Relaxed structures: HfZrBi

Films of HfZrBi were cut with (100) or (110) faces. Each has the bulk's composition, and bare surfaces. The in-plane lattice was held at the bulk's, and all atoms relaxed.

HfZrBi (I4mm), relaxed in PBEsol:
{"group": "I4mm", "cell": {"a": 3.74, "c": 9.664}, "sites": [["Bi", "2a", 0, 0, 0.3349], ["Hf", "2a", 0, 0, 0], ["Zr", "2a", 0, 0, 0.6695]]}

HfZrBi (I4mm), relaxed in r2SCAN+SOC:
{"group": "I4mm", "cell": {"a": 3.773, "c": 9.756}, "sites": [["Bi", "2a", 0, 0, 0.3354], ["Hf", "2a", 0, 0, 0.9986], ["Zr", "2a", 0, 0, 0.6705]]}

The (100) surface of HfZrBi (I4mm), 11.2 Å film, relaxed in r2SCAN:
18
Lattice="9.7506 0 0 0 3.7781 0 0 0 22.3511" pbc="T T F"
Bi 8.173 1.889 6.359
Zr 1.637 1.889 6.544
Hf 4.868 1.889 6.578
Hf 0.018 0 8.334
Bi 3.247 0 8.343
Zr 6.512 0 8.318
Bi 8.149 1.889 10.191
Zr 1.693 1.889 10.265
Hf 4.835 1.889 10.253
Zr 6.568 0 12.086
Hf 9.711 0 12.098
Bi 3.274 0 12.16
Zr 1.637 1.889 14.033
Hf 4.893 1.889 14.017
Bi 8.122 1.889 14.008
Zr 6.512 0 15.807
Hf 9.743 0 15.773
Bi 3.298 0 15.992

The (100) surface of HfZrBi (I4mm), 11.2 Å film, relaxed in PBEsol:
18
Lattice="9.6645 0 0 0 3.7404 0 0 0 22.3511" pbc="T T F"
Bi 8.091 1.87 6.387
Zr 1.621 1.87 6.6
Hf 4.841 1.87 6.626
Zr 6.452 0 8.348
Hf 0.019 0 8.357
Bi 3.219 0 8.374
Bi 8.072 1.87 10.201
Zr 1.669 1.87 10.272
Hf 4.801 1.87 10.264
Bi 3.239 0 12.15
Zr 6.501 0 12.079
Hf 9.633 0 12.087
Zr 1.62 1.87 14.003
Hf 4.852 1.87 13.994
Bi 8.051 1.87 13.977
Hf 0.009 0 15.725
Zr 6.453 0 15.751
Bi 3.259 0 15.964

The (100) surface of HfZrBi (I4mm), 11.2 Å film, relaxed in r2SCAN+SOC:
18
Lattice="9.756 0 0 0 3.7729 0 0 0 22.3511" pbc="T T F"
Bi 8.184 1.886 6.364
Zr 1.641 1.886 6.553
Hf 4.86 1.886 6.59
Hf 0.018 0 8.339
Zr 6.516 0 8.321
Bi 3.247 0 8.351
Bi 8.156 1.886 10.192
Zr 1.693 1.886 10.266
Hf 4.839 1.886 10.252
Zr 6.571 0 12.085
Hf 9.717 0 12.099
Bi 3.277 0 12.159
Zr 1.638 1.886 14.03
Hf 4.896 1.886 14.012
Bi 8.125 1.886 14
Zr 6.519 0 15.798
Hf 9.738 0 15.761
Bi 3.306 0 15.988

The (110) surface of HfZrBi (I4mm), 10.6 Å film, relaxed in r2SCAN:
12
Lattice="5.5593 -0.0027 0 -2.5653 4.6869 0 0 0 20.9346" pbc="T T F"
Bi 1.414 0.774 6.14
Zr 1.584 3.913 6.632
Hf 4.247 2.325 6.655
Hf 0.042 0.023 9.088
Zr 2.773 1.518 9.091
Bi 0.129 3.116 9.173
Bi 1.411 0.772 11.762
Hf -1.24 2.367 11.846
Zr 1.49 3.861 11.844
Zr 2.867 1.569 14.303
Hf 2.964 4.668 14.28
Bi 0.131 3.117 14.795

The (110) surface of HfZrBi (I4mm), 10.6 Å film, relaxed in PBEsol:
12
Lattice="5.5087 0 0 -2.5397 4.6402 0 0 0 20.9346" pbc="T T F"
Bi 1.4 0.767 6.183
Hf 4.214 2.307 6.687
Zr 1.566 3.872 6.669
Hf 0.035 0.019 9.097
Zr 2.754 1.507 9.093
Bi 0.133 3.088 9.196
Bi 1.403 0.768 11.739
Hf -1.235 2.339 11.838
Zr 1.484 3.827 11.841
Hf 2.944 4.627 14.247
Zr 2.836 1.552 14.265
Bi 0.131 3.087 14.751

The (110) surface of HfZrBi (I4mm), 10.6 Å film, relaxed in r2SCAN+SOC:
12
Lattice="5.5599 0.0019 0 -2.5618 4.6804 0 0 0 20.9346" pbc="T T F"
Bi 1.413 0.773 6.138
Zr 1.587 3.91 6.637
Hf 4.252 2.327 6.662
Hf 0.044 0.024 9.092
Zr 2.774 1.518 9.095
Bi 0.13 3.113 9.172
Bi 1.411 0.772 11.763
Hf -1.237 2.364 11.842
Zr 1.493 3.859 11.839
Zr 2.868 1.57 14.298
Hf 2.971 4.667 14.273
Bi 0.132 3.113 14.796
